Computed properties of PbGe2HfO5 (P3m1)

This crystal was derived from PbGe2SnO5 (P3m1; itself made from Ge2Sb2Te5 by substitution) by replacing Sn by Hf.

The geometry is from rev-vdW-DF2 (VASP, 520 eV cutoff) under symmetry constraints. Single-point runs followed with G0W0@PBE (VASP), LAK (VASP) and the hybrid r2SCAN0 (VASP).

Computing times, on virtual CPUs of a shared server
Method | k-points | One run
rev-vdW-DF2 (VASP) | 9×9×2 | 3.6 min on 1 CPU
LAK (VASP) | 9×9×2 | 5.8 min on 1 CPU
r2SCAN0 (VASP) | 5×5×1 | 6.5 min on 1 CPU
G0W0@PBE (VASP) | 4×4×1 | 13 min on 16 CPUs
One run is the wall time to compute the 9-atom cell from scratch, at fixed geometry with those k-points, plus any analysis of its bands, orbitals and charges, which differs between methods.

The G0W0@PBE gap is rough, as its k-mesh is coarse. The r2SCAN0 k-mesh misses a band edge, which was reached by a step of 0.40 eV along the rev-vdW-DF2 bands. Spin-orbit coupling is left out of the properties listed below, though the crystal holds Pb.

The crystal is trigonal (P3m1). Its primitive cell in extended XYZ format, in Å:
9
Lattice="1.6276 -2.8191 0 1.6276 2.8191 0 0 0 15.8028" pbc="T T T"
O 0 0 0.67
O 1.628 -0.94 12.853
O 1.628 0.94 4.33
O 1.628 0.94 8.633
O 1.628 -0.94 6.223
Ge 1.628 0.94 13.75
Ge 1.628 -0.94 1.568
Hf 0 0 5.345
Pb 0 0 9.84

Hf has 6 O at 2.07 to 2.14 Å; Ge has 3 O at 2.08 Å; Pb has 3 O at 2.23 Å.

Property | Method and value
Band gap (eV) | rev-vdW-DF2 gives 1.46, G0W0@PBE gives 2.20, LAK gives 1.90, r2SCAN0 gives 3.35
Formation energy (eV/atom) | rev-vdW-DF2 gives −1.775
Volume per atom (Å³) | rev-vdW-DF2 gives 16.11
Harmonic-mean electron mass (m_e) | rev-vdW-DF2 gives 0.609, LAK gives 0.593

In rev-vdW-DF2 the gap is nearly direct; the valence edge is mainly O p.